Relaxed structures: Sn3Ge8Si

In Sn3Ge8Si, one Sn atom in 12 (next to 2 Si and 2 Sn) was replaced by P or In. All runs used one cell of 48 atoms, in which the atoms and the lattice relaxed.

P substituting for Sn (next to 2 Si and 2 Sn) in Sn3Ge8Si (Pmm2), 1 in 12, relaxed in r2SCAN:
{"group": "Fmm2", "cell": {"a": 8.322, "b": 16.496, "c": 35.275}, "sites": [["Ge", "4a", 0, 0, 0.0009], ["Ge", "4a", 0, 0, 0.3331], ["Ge", "4a", 0, 0, 0.5002], ["Ge", "4a", 0, 0, 0.8334], ["Ge", "8b", 0.25, 0.25, 0.2923], ["Ge", "8b", 0.25, 0.25, 0.463], ["Ge", "8c", 0, 0.1219, 0.0419], ["Ge", "8c", 0, 0.1245, 0.5398], ["Ge", "8c", 0, 0.2484, 0.0022], ["Ge", "8c", 0, 0.2485, 0.3314], ["Ge", "8d", 0.2491, 0, 0.9616], ["Ge", "8d", 0.2496, 0, 0.7945], ["Ge", "16e", 0.2452, 0.1233, 0.5801], ["Ge", "16e", 0.2472, 0.1225, 0.7538], ["Ge", "16e", 0.2498, 0.126, 0.9229], ["P", "4a", 0, 0, 0.6575], ["Si", "8b", 0.25, 0.25, 0.1159], ["Si", "8d", 0.2352, 0, 0.6196], ["Sn", "4a", 0, 0, 0.1598], ["Sn", "8c", 0, 0.1182, 0.707], ["Sn", "8c", 0, 0.1256, 0.3781], ["Sn", "8c", 0, 0.1267, 0.2107], ["Sn", "8c", 0, 0.1269, 0.8777], ["Sn", "8c", 0, 0.2488, 0.6583]]}

P substituting for Sn (next to 2 Si and 2 Sn) in Sn3Ge8Si (Pmm2), 1 in 12, relaxed in PBEsol:
{"group": "Fmm2", "cell": {"a": 8.315, "b": 16.473, "c": 35.175}, "sites": [["Ge", "4a", 0, 0, 0.0009], ["Ge", "4a", 0, 0, 0.3331], ["Ge", "4a", 0, 0, 0.5001], ["Ge", "4a", 0, 0, 0.8336], ["Ge", "8b", 0.25, 0.25, 0.292], ["Ge", "8b", 0.25, 0.25, 0.4633], ["Ge", "8c", 0, 0.1215, 0.0422], ["Ge", "8c", 0, 0.1244, 0.5398], ["Ge", "8c", 0, 0.248, 0.0025], ["Ge", "8c", 0, 0.2482, 0.3312], ["Ge", "8d", 0.2489, 0, 0.9615], ["Ge", "8d", 0.2492, 0, 0.7946], ["Ge", "16e", 0.2447, 0.1231, 0.5801], ["Ge", "16e", 0.2465, 0.1223, 0.7537], ["Ge", "16e", 0.2498, 0.1262, 0.9229], ["P", "4a", 0, 0, 0.6576], ["Si", "8b", 0.25, 0.25, 0.1158], ["Si", "8d", 0.2344, 0, 0.6197], ["Sn", "4a", 0, 0, 0.1596], ["Sn", "8c", 0, 0.1182, 0.7067], ["Sn", "8c", 0, 0.1256, 0.3781], ["Sn", "8c", 0, 0.1266, 0.2108], ["Sn", "8c", 0, 0.1274, 0.8777], ["Sn", "8c", 0, 0.2492, 0.6582]]}

P substituting for Sn (next to 2 Si and 2 Sn) in Sn3Ge8Si (Pmm2), 1 in 12, relaxed in HSE06:
{"group": "Fmm2", "cell": {"a": 8.332, "b": 16.501, "c": 35.294}, "sites": [["Ge", "4a", 0, 0, 0.1666], ["Ge", "4a", 0, 0, 0.4998], ["Ge", "4a", 0, 0, 0.667], ["Ge", "4a", 0, 0, 0.9991], ["Ge", "8b", 0.25, 0.25, 0.0371], ["Ge", "8b", 0.25, 0.25, 0.2078], ["Ge", "8c", 0, 0.1218, 0.9579], ["Ge", "8c", 0, 0.1245, 0.46], ["Ge", "8c", 0, 0.2482, 0.9977], ["Ge", "8c", 0, 0.2485, 0.6686], ["Ge", "8d", 0.2491, 0, 0.0385], ["Ge", "8d", 0.2495, 0, 0.2056], ["Ge", "16e", 0.245, 0.1233, 0.4197], ["Ge", "16e", 0.2472, 0.1225, 0.2464], ["Ge", "16e", 0.2498, 0.126, 0.0773], ["P", "4a", 0, 0, 0.3421], ["Si", "8b", 0.25, 0.25, 0.3838], ["Si", "8d", 0.2349, 0, 0.38], ["Sn", "4a", 0, 0, 0.84], ["Sn", "8c", 0, 0.1183, 0.2932], ["Sn", "8c", 0, 0.1255, 0.6221], ["Sn", "8c", 0, 0.1268, 0.7894], ["Sn", "8c", 0, 0.1269, 0.1224], ["Sn", "8c", 0, 0.2488, 0.3417]]}

In substituting for Sn (next to 2 Si and 2 Sn) in Sn3Ge8Si (Pmm2), 1 in 12, relaxed in r2SCAN:
{"group": "Fmm2", "cell": {"a": 8.347, "b": 16.381, "c": 35.742}, "sites": [["Ge", "4a", 0, 0, 0.1674], ["Ge", "4a", 0, 0, 0.4991], ["Ge", "4a", 0, 0, 0.6665], ["Ge", "4a", 0, 0, 0.9996], ["Ge", "8b", 0.25, 0.25, 0.0384], ["Ge", "8b", 0.25, 0.25, 0.2049], ["Ge", "8c", 0, 0.1253, 0.46], ["Ge", "8c", 0, 0.126, 0.9609], ["Ge", "8c", 0, 0.2492, 0.4999], ["Ge", "8c", 0, 0.2496, 0.1666], ["Ge", "8d", 0.2481, 0, 0.7053], ["Ge", "8d", 0.2497, 0, 0.538], ["Ge", "16e", 0.2475, 0.1248, 0.9217], ["Ge", "16e", 0.2496, 0.1255, 0.7446], ["Ge", "16e", 0.2497, 0.1247, 0.0773], ["In", "4a", 0, 0, 0.3442], ["Si", "8b", 0.25, 0.25, 0.3838], ["Si", "8d", 0.2488, 0, 0.8843], ["Sn", "4a", 0, 0, 0.8421], ["Sn", "8c", 0, 0.1185, 0.288], ["Sn", "8c", 0, 0.1242, 0.1216], ["Sn", "8c", 0, 0.1252, 0.6214], ["Sn", "8c", 0, 0.1259, 0.789], ["Sn", "8c", 0, 0.2461, 0.341]]}

In substituting for Sn (next to 2 Si and 2 Sn) in Sn3Ge8Si (Pmm2), 1 in 12, relaxed in PBEsol:
{"group": "Fmm2", "cell": {"a": 8.354, "b": 16.308, "c": 35.725}, "sites": [["Ge", "4a", 0, 0, 0.0003], ["Ge", "4a", 0, 0, 0.3337], ["Ge", "4a", 0, 0, 0.5009], ["Ge", "4a", 0, 0, 0.8323], ["Ge", "8b", 0.25, 0.25, 0.2952], ["Ge", "8b", 0.25, 0.25, 0.4617], ["Ge", "8c", 0, 0.1253, 0.5403], ["Ge", "8c", 0, 0.1261, 0.039], ["Ge", "8c", 0, 0.249, 0.5], ["Ge", "8c", 0, 0.2496, 0.8333], ["Ge", "8d", 0.2473, 0, 0.2949], ["Ge", "8d", 0.2495, 0, 0.4621], ["Ge", "16e", 0.247, 0.125, 0.0781], ["Ge", "16e", 0.2491, 0.1254, 0.2554], ["Ge", "16e", 0.2495, 0.1247, 0.9227], ["In", "4a", 0, 0, 0.6549], ["Si", "8b", 0.25, 0.25, 0.1162], ["Si", "8d", 0.2478, 0, 0.1156], ["Sn", "4a", 0, 0, 0.1578], ["Sn", "8c", 0, 0.1169, 0.7123], ["Sn", "8c", 0, 0.124, 0.8784], ["Sn", "8c", 0, 0.1254, 0.3788], ["Sn", "8c", 0, 0.1265, 0.211], ["Sn", "8c", 0, 0.2448, 0.6588]]}

In substituting for Sn (next to 2 Si and 2 Sn) in Sn3Ge8Si (Pmm2), 1 in 12, relaxed in HSE06:
{"group": "Fmm2", "cell": {"a": 8.35, "b": 16.375, "c": 35.741}, "sites": [["Ge", "4a", 0, 0, 0.0004], ["Ge", "4a", 0, 0, 0.3335], ["Ge", "4a", 0, 0, 0.5009], ["Ge", "4a", 0, 0, 0.8325], ["Ge", "8b", 0.25, 0.25, 0.295], ["Ge", "8b", 0.25, 0.25, 0.4615], ["Ge", "8c", 0, 0.1253, 0.5402], ["Ge", "8c", 0, 0.1261, 0.0392], ["Ge", "8c", 0, 0.2492, 0.5], ["Ge", "8c", 0, 0.2496, 0.8333], ["Ge", "8d", 0.248, 0, 0.2947], ["Ge", "8d", 0.2496, 0, 0.462], ["Ge", "16e", 0.2473, 0.1249, 0.0784], ["Ge", "16e", 0.2494, 0.1255, 0.2552], ["Ge", "16e", 0.2497, 0.1247, 0.9225], ["In", "4a", 0, 0, 0.6557], ["Si", "8b", 0.25, 0.25, 0.1164], ["Si", "8d", 0.2485, 0, 0.116], ["Sn", "4a", 0, 0, 0.1579], ["Sn", "8c", 0, 0.1183, 0.712], ["Sn", "8c", 0, 0.1242, 0.8783], ["Sn", "8c", 0, 0.1253, 0.3786], ["Sn", "8c", 0, 0.1259, 0.2109], ["Sn", "8c", 0, 0.2458, 0.6591]]}
